Relaxed structures: CeS2

Superlattices of CeS2 and ZrS2 were built with (001) interfaces. Each has n planes of Ce and then n of Zr, and n was varied. Each stands free: its atoms and lattice relaxed, so the two kinds of layer share one in-plane lattice. The two pure crystals are given unstrained, in the same structure.

CeS2 (Fm-3m), relaxed in LAK (VASP):
{"group": "Fm-3m", "cell": {"a": 6.634}, "sites": [["Ce", "4a", 0, 0, 0], ["S", "8c", 0.25, 0.25, 0.25]]}

CeS2 (Fm-3m), relaxed in MS-PBEl (VASP):
{"group": "Fm-3m", "cell": {"a": 6.567}, "sites": [["Ce", "4a", 0, 0, 0], ["S", "8c", 0.25, 0.25, 0.25]]}

CeZrS4 (P4/mmm), 1 + 1 superlattice, unstable to distortion according to a learned potential, relaxed in PBEsol (VASP):
{"group": "P4/mmm", "cell": {"a": 4.46, "c": 6.374}, "sites": [["Ce", "1d", 0.5, 0.5, 0.5], ["S", "4i", 0, 0.5, 0.237], ["Zr", "1a", 0, 0, 0]]}

CeZrS4 (P4/mmm), 1 + 1 superlattice, unstable to distortion according to a learned potential, relaxed in LAK (VASP):
{"group": "P4/mmm", "cell": {"a": 4.564, "c": 6.518}, "sites": [["Ce", "1d", 0.5, 0.5, 0.5], ["S", "4i", 0, 0.5, 0.2371], ["Zr", "1a", 0, 0, 0]]}

CeZrS4 (P4/mmm), 1 + 1 superlattice, unstable to distortion according to a learned potential, relaxed in MS-PBEl (VASP):
{"group": "P4/mmm", "cell": {"a": 4.526, "c": 6.465}, "sites": [["Ce", "1d", 0.5, 0.5, 0.5], ["S", "4i", 0, 0.5, 0.2371], ["Zr", "1a", 0, 0, 0]]}

CeZrS4 (P4/nmm), 2 + 2 superlattice, unstable to distortion according to a learned potential, relaxed in PBEsol (VASP):
{"group": "P4/nmm", "origin": 2, "cell": {"a": 4.459, "c": 12.738}, "sites": [["Ce", "2c", 0.25, 0.25, 0.6282], ["S", "2a", 0.25, 0.75, 0], ["S", "2b", 0.25, 0.75, 0.5], ["S", "4f", 0.25, 0.75, 0.2385], ["Zr", "2c", 0.25, 0.25, 0.1225]]}

CeZrS4 (P4/nmm), 2 + 2 superlattice, unstable to distortion according to a learned potential, relaxed in MS-PBEl (VASP):
{"group": "P4/nmm", "origin": 2, "cell": {"a": 4.526, "c": 12.92}, "sites": [["Ce", "2c", 0.25, 0.25, 0.6284], ["S", "2a", 0.25, 0.75, 0], ["S", "2b", 0.25, 0.75, 0.5], ["S", "4f", 0.25, 0.75, 0.2385], ["Zr", "2c", 0.25, 0.25, 0.1218]]}

ZrS2 (Fm-3m), unstable to distortion according to a learned potential, relaxed in r2SCAN (VASP):
{"group": "Fm-3m", "cell": {"a": 6.255}, "sites": [["S", "8c", 0.25, 0.25, 0.25], ["Zr", "4a", 0, 0, 0]]}

ZrS2 (Fm-3m), unstable to distortion according to a learned potential, relaxed in LAK (VASP):
{"group": "Fm-3m", "cell": {"a": 6.318}, "sites": [["S", "8c", 0.25, 0.25, 0.25], ["Zr", "4a", 0, 0, 0]]}

ZrS2 (Fm-3m), unstable to distortion according to a learned potential, relaxed in MS-PBEl (VASP):
{"group": "Fm-3m", "cell": {"a": 6.277}, "sites": [["S", "8c", 0.25, 0.25, 0.25], ["Zr", "4a", 0, 0, 0]]}
